Relaxed structures: Ga2AlAs3

Biaxial strain was applied to Ga2AlAs3 in the (001) plane. Positive strain is tensile. The atoms and the rest of the lattice relaxed, so that the only stress is the imposed one.

Ga2AlAs3 (Imm2), -2% biaxial strain in the (001) plane, relaxed in PBEsol (VASP):
{"group": "Imm2", "cell": {"a": 3.931, "b": 11.786, "c": 5.77}, "sites": [["Al", "2a", 0, 0, 0.0009], ["As", "2b", 0, 0.5, 0.7513], ["As", "4d", 0, 0.1666, 0.7492], ["Ga", "4d", 0, 0.3329, 0.9997]]}

Ga2AlAs3 (Imm2), -1% biaxial strain in the (001) plane, relaxed in PBEsol (VASP):
{"group": "Imm2", "cell": {"a": 3.971, "b": 11.907, "c": 5.718}, "sites": [["Al", "2a", 0, 0, 0.0008], ["As", "2b", 0, 0.5, 0.7509], ["As", "4d", 0, 0.1667, 0.7494], ["Ga", "4d", 0, 0.333, 0.9997]]}

Ga2AlAs3 (Imm2), +1% biaxial strain in the (001) plane, relaxed in PBEsol (VASP):
{"group": "Imm2", "cell": {"a": 4.051, "b": 12.147, "c": 5.611}, "sites": [["Al", "2a", 0, 0, 0.9994], ["As", "2b", 0, 0.5, 0.2497], ["As", "4d", 0, 0.1669, 0.2503], ["Ga", "4d", 0, 0.3332, 0.0001]]}

Ga2AlAs3 (Imm2), +2% biaxial strain in the (001) plane, relaxed in PBEsol (VASP):
{"group": "Imm2", "cell": {"a": 4.091, "b": 12.267, "c": 5.557}, "sites": [["Al", "2a", 0, 0, 0.9995], ["As", "2b", 0, 0.5, 0.2501], ["As", "4d", 0, 0.1669, 0.2501], ["Ga", "4d", 0, 0.3332, 0.0001]]}

Ga2AlAs3 (Imm2), +2% biaxial strain in the (001) plane, other dimensions held, relaxed in PBEsol (VASP):
{"group": "Imm2", "cell": {"a": 4.091, "b": 12.267, "c": 5.665}, "sites": [["Al", "2a", 0, 0, 0.9994], ["As", "2b", 0, 0.5, 0.2499], ["As", "4d", 0, 0.1668, 0.2502], ["Ga", "4d", 0, 0.3332, 0.0002]]}
